SiGe13 (I-4m2)

SiGe13 was modelled from SnGe13 (I-4m2; itself made from Ge by substitution) by replacing Sn by Si.

We optimised the atoms and lattice with plane-wave r2SCAN in our DFT code, keeping the symmetry. We then ran the hybrid HSE06 (our DFT code) on the result.

Computing times, on virtual CPUs of a shared AMD EPYC server
Method | k-points | One run
r2SCAN (our DFT code) | 8×8×8 | 2.4 min on 2 CPUs
HSE06 (our DFT code) | 8×8×8 | 2.6 min on 16 CPUs
One run is the wall time to compute the 14-atom cell from scratch, at fixed geometry with those k-points, plus any analysis of its bands, orbitals and charges, which differs between methods.

For the thermal conductivity, force constants were fitted to randomly displaced supercells, with k-meshes of their own, for the phonons' Boltzmann equation with three-phonon, four-phonon and isotope scattering. The crystal is perfect, ordered and at its 0 K volume, and conduction and scattering by electrons are left out. With r2SCAN or PBEsol, half of about 90 measured crystals came within a fifth and nine in ten within a factor of 2, not counting the softest and most anharmonic, for which no value is given. A random alloy can conduct several times less than an ordered one, and tens of times less if its masses differ widely. A learned potential lacks long-range dipole forces, and is typically 10 to 25% from DFT.

The crystal is tetragonal (I-4m2). Its primitive cell in POSCAR format:
SiGe13
1.0
0 -4.0006 0
-4.0006 0 0
2.0003 -2.0003 -19.7803
Ge Si
13 1
Direct
0.7141 0.2859 0.5718
0.1782 0.3218 0.6437
0.1422 0.8578 0.7155
0.6063 0.8937 0.7873
0.5705 0.4295 0.8591
0.0344 0.4656 0.9312
0.4656 0.0344 0.0688
0.4295 0.5705 0.1409
0.8937 0.6063 0.2127
0.8578 0.1422 0.2845
0.3218 0.1782 0.3563
0.2859 0.7141 0.4282
0.75 0.75 0.5
0 0 0

At 0 K, r2SCAN finds no imaginary vibration at the zone centre.

Property | Method and value
Band gap (eV) | r2SCAN gives 0.51, HSE06 gives 0.84
Formation energy (eV/atom) | r2SCAN gives 0.003
Volume per atom (Å³) | r2SCAN gives 22.61
Mean lattice thermal conductivity at 300 K (W/(m K)) | r2SCAN gives 39.2

In r2SCAN the valence edge is mainly Ge p; the conduction edge is mainly Ge s. The tight-binding model GFN1-xTB disagrees on the band gap, giving 0.00 eV. Local-orbital LDA in the program CP2K disagrees on the band gap, giving 0.12 eV.